Relaxed structures: Pt3Se4Te2

Biaxial strain was applied to a sheet of Pt3Se4Te2 in its plane. Positive strain is tensile. Only the atoms relaxed in the strained cells.

A sheet of Pt3Se4Te2, relaxed in PBEsol (GPAW):
9
Lattice="3.8446 0 0 -1.9223 3.3295 0 0 0 25.4302" pbc="T T F"
Se 0 2.22 6.445
Pt 0 0 7.73
Te 1.922 1.11 9.102
Se 0 2.22 11.459
Pt 0 0 12.729
Te 1.922 1.11 14.137
Se 0 2.22 16.551
Pt 0 0 17.762
Se 1.922 1.11 19.003

A sheet of Pt3Se4Te2, -1% biaxial strain in its plane, relaxed in PBEsol (GPAW):
9
Lattice="3.8062 0 0 -1.9031 3.2963 0 0 0 25.4302" pbc="T T F"
Se 0 2.198 6.346
Pt 0 0 7.651
Te 1.903 1.099 9.046
Se 0 2.198 11.425
Pt 0 0 12.713
Te 1.903 1.099 14.147
Se 0 2.198 16.621
Pt 0 0 17.852
Se 1.903 1.099 19.115

A sheet of Pt3Se4Te2, +1% biaxial strain in its plane, relaxed in PBEsol (GPAW):
9
Lattice="3.8831 0 0 -1.9416 3.3629 0 0 0 25.4302" pbc="T T F"
Se 0 2.242 6.536
Pt 0 0 7.799
Te 1.942 1.121 9.149
Se 0 2.242 11.486
Pt 0 0 12.738
Te 1.942 1.121 14.122
Se 0 2.242 16.495
Pt 0 0 17.687
Se 1.942 1.121 18.905

A sheet of Pt3Se4Te2, +2% biaxial strain in its plane, relaxed in PBEsol (GPAW):
9
Lattice="3.9216 0 0 -1.9608 3.3962 0 0 0 25.4302" pbc="T T F"
Se 0 2.264 6.624
Pt 0 0 7.866
Te 1.961 1.132 9.195
Se 0 2.264 11.511
Pt 0 0 12.745
Te 1.961 1.132 14.106
Se 0 2.264 16.443
Pt 0 0 17.616
Se 1.961 1.132 18.811
